Orthorhombic MgCoGeO4 from first principles

The starting structure is that of MgMnSiO4 (Pnma), with Mn replaced by Co, and Si replaced by Ge.

VASP relaxed the atoms and the lattice in PBE+U, with PBE PAW potentials (O, Mg, Co, Ge_d), a 520 eV cutoff, Gaussian smearing of 0.05 eV, U = 3.32 eV on Co d and 2×4×5 k-points along the computed cell's own vectors. r2SCAN was run once at that geometry, with no U, from the same starting spins. The spins are collinear and spin–orbit coupling is left out, so no moment has an orbital part. An atom's moment is the part within a sphere round it, so the atoms' moments needn't add up to the cell's. In a test, such moments on V to Ni lay typically 0.2 to 0.4 μB from measured ordered moments. In a test, a search of spin orders like the one below ended with antiparallel spins for three in four known antiferromagnets, and with parallel ones for seven in eight ferromagnets.

Computing times, on virtual CPUs of a shared server
Method | k-points | Work | Runs | Total CPU time
PBE+U (VASP) | 2×4×5 | 1 cell of 28 atoms, relaxed | 7 | 3.4 h
r2SCAN (VASP) | 2×4×5 | 1 cell of 28 atoms, fixed geometry | 1 | 72 min
A total includes any relaxation, mostly from another method's geometry, and further runs for band edges, spin states, other properties or references, whose cells and meshes can differ.

The PBE+U formation energy is against the pure elements, each relaxed by the same method but with no U on Co. It includes the fitted corrections of Wang et al. (2021) that the Materials Project uses: −0.687 eV for each O and −1.638 eV for each Co. In a test on known compounds, such values lay typically 0.05 eV per atom from measured enthalpies, and over 0.18 in one case of ten. It doesn't show whether the crystal is stable against other compounds.

The crystal is orthorhombic (Pnma). Its 28-atom cell in fractional coordinates:
a, b, c = 10.371, 6.121, 4.984 Å; α, β, γ = 90°, 90°, 90°
O 0.4393 0.75 0.7686
O 0.5607 0.25 0.2314
O 0.0607 0.25 0.2686
O 0.9393 0.75 0.7314
O 0.091 0.75 0.2103
O 0.909 0.25 0.7897
O 0.409 0.25 0.7103
O 0.591 0.75 0.2897
O 0.1629 0.5199 0.7342
O 0.8371 0.4801 0.2658
O 0.3371 0.4801 0.2342
O 0.8371 0.0199 0.2658
O 0.6629 0.5199 0.7658
O 0.1629 0.9801 0.7342
O 0.6629 0.9801 0.7658
O 0.3371 0.0199 0.2342
Mg 0.5 0.5 0.5
Mg 0 0.5 0
Mg 0.5 0 0.5
Mg 0 0 0
Co 0.2739 0.75 0.9988
Co 0.7261 0.25 0.0012
Co 0.2261 0.25 0.4988
Co 0.7739 0.75 0.5012
Ge 0.0948 0.75 0.5627
Ge 0.9052 0.25 0.4373
Ge 0.4052 0.25 0.0627
Ge 0.5948 0.75 0.9373

Spin moments in μB, in the same order of atoms:
PBE+U: 0.03 0.03 −0.03 −0.03 0.02 0.02 −0.02 −0.02 0.00 0.00 0.00 0.00 0.00 0.00 0.00 0.00 0.00 0.00 0.00 0.00 2.74 2.74 −2.74 −2.74 0.00 0.00 0.00 0.00
r2SCAN: 0.04 0.04 −0.04 −0.04 0.03 0.03 −0.03 −0.03 0.00 0.00 0.00 0.00 0.00 0.00 0.00 0.00 0.00 0.00 0.00 0.00 2.70 2.70 −2.70 −2.70 0.00 0.00 0.00 0.00

Property | Method and value
Net spin moment of the 28-atom cell | PBE+U gives 0.00 μB, r2SCAN gives 0.00 μB
Formation energy | PBE+U gives −2.191 eV/atom
Volume | PBE+U gives 11.30 Å³ per atom

In PBE+U the state given has antiparallel spins that cancel, and a gap at the computed k-points. Its spins started with sizes of 4 μB on Co. The crystal was first relaxed from a start with parallel spins, and two other patterns of signs were then tried at that geometry. The lower lay 17 meV per atom of Co below the first state, so it was relaxed in its turn and is the one given. The first had parallel spins, with a net moment of 12.00 μB for this cell. An order that wasn't tried may lie lower. The relaxation kept the symmetry of the atoms and their starting spins. Any distortions of under 0.02 Å were then averaged out.